Relaxed structures: HfZrCN

Films of HfZrCN with (11-20) faces were cut to different thicknesses. Each has the bulk's composition, and bare surfaces. The in-plane lattice was held at the bulk's, and all atoms relaxed.

The (11-20) surface of HfZrCN (P3m1), 4.8 Å film, relaxed in PBE (VASP):
12
Lattice="5.538 0 0 0 5.5695 0 0 0 16.2156" pbc="T T F"
Zr 4.171 1.227 6.523
C 2.761 2.77 6.576
Hf 1.342 4.357 6.624
N 0.008 2.785 6.658
C 2.791 0.018 8.108
Hf 1.41 1.774 8.108
Zr 4.11 3.792 8.108
N 0.047 5.554 8.108
N 0.008 2.785 9.558
C 2.761 2.77 9.639
Hf 1.342 4.357 9.592
Zr 4.171 1.227 9.693

The (11-20) surface of HfZrCN (P3m1), 6.4 Å film, relaxed in PBE (VASP):
16
Lattice="5.538 0 0 0 5.5695 0 0 0 17.8234" pbc="T T F"
Zr 4.168 1.211 6.504
C 2.768 2.769 6.649
Hf 1.334 4.384 6.617
N 0.009 2.779 6.789
N 0.032 5.561 7.926
C 2.78 0.011 7.965
Hf 1.425 1.774 8.093
Zr 4.097 3.79 8.105
Zr 4.097 1.005 9.718
Hf 1.425 4.559 9.731
N 0.032 2.776 9.897
C 2.78 2.796 9.858
N 0.009 5.564 11.034
Hf 1.334 1.6 11.206
C 2.768 5.554 11.175
Zr 4.168 3.995 11.32

The (11-20) surface of HfZrCN (P3m1), 8.0 Å film, relaxed in PBE (VASP):
20
Lattice="5.538 0 0 0 5.5695 0 0 0 19.4312" pbc="T T F"
Zr 4.155 1.209 6.511
C 2.757 2.768 6.592
Hf 1.342 4.395 6.616
N 0.013 2.784 6.729
C 2.775 0.008 8.001
N 0.037 5.554 8.041
Hf 1.408 1.804 8.101
Zr 4.11 3.763 8.091
Zr 4.144 0.978 9.716
N 0.029 2.784 9.716
C 2.767 2.782 9.716
Hf 1.401 4.581 9.716
Hf 1.408 1.804 11.33
Zr 4.11 3.763 11.34
C 2.775 0.008 11.43
N 0.037 5.554 11.39
N 0.013 2.784 12.702
C 2.757 2.768 12.839
Hf 1.342 4.395 12.815
Zr 4.155 1.209 12.921

The (11-20) surface of HfZrCN (P3m1), 9.6 Å film, relaxed in PBE (VASP):
24
Lattice="5.538 0 0 0 5.5695 0 0 0 21.039" pbc="T T F"
Zr 4.15 1.218 6.499
C 2.754 2.768 6.604
Hf 1.332 4.396 6.623
N 0.007 2.783 6.758
C 2.779 0.012 7.976
N 0.04 5.551 8.024
Hf 1.415 1.807 8.11
Zr 4.1 3.763 8.103
Zr 4.139 0.954 9.695
C 2.77 2.78 9.749
Hf 1.404 4.603 9.717
N 0.031 2.781 9.783
Hf 1.404 1.819 11.322
Zr 4.139 3.738 11.344
N 0.031 5.566 11.256
C 2.77 5.565 11.29
Zr 4.1 0.978 12.936
Hf 1.415 4.591 12.929
N 0.04 2.767 13.015
C 2.779 2.797 13.063
N 0.007 5.568 14.281
Hf 1.332 1.611 14.416
C 2.754 5.553 14.435
Zr 4.15 4.003 14.54
